Relaxed structures: P2S3

Sheets with different numbers of (001) layers were taken from layered P2S3, stacked as in the bulk. Each sheet stands free in vacuum, and its atoms and in-plane lattice relaxed.

A sheet of P2S3 (P-1), 1 layer, relaxed in PBE+D3(BJ) (VASP):
10
Lattice="5.5834 0.0018 0 -0.0027 8.5657 0 0 0 15.3971" pbc="T T F"
S 4.639 3.399 6.492
S 0.936 7.681 6.492
P 1.54 1.108 6.977
P 4.036 5.391 6.977
S 3.473 0.537 7.68
S 2.104 4.82 7.68
P 4.315 2.397 8.368
P 1.26 6.678 8.368
S 0.634 1.563 8.878
S 4.943 5.847 8.878

A sheet of P2S3 (P-1), 2 layers, relaxed in PBE+D3(BJ) (VASP):
20
Lattice="5.5554 -0.0011 0 -0.0071 8.5047 0 0 0 20.1001" pbc="T T F"
S 4.635 3.405 6.484
S 0.91 7.635 6.48
P 1.515 1.124 6.951
P 4.021 5.389 6.976
S 3.459 0.542 7.604
S 2.09 4.794 7.652
P 4.283 2.386 8.349
P 1.26 6.65 8.364
S 0.634 1.566 8.87
S 4.908 5.832 8.891
S 3.292 0.265 11.209
S 2.011 4.531 11.23
P 1.378 7.952 11.736
P 3.918 3.71 11.751
S 0.555 1.303 12.448
S 4.741 5.555 12.496
P 4.179 0.707 13.124
P 1.13 4.973 13.149
S 3.566 2.691 13.616
S 1.728 6.967 13.62
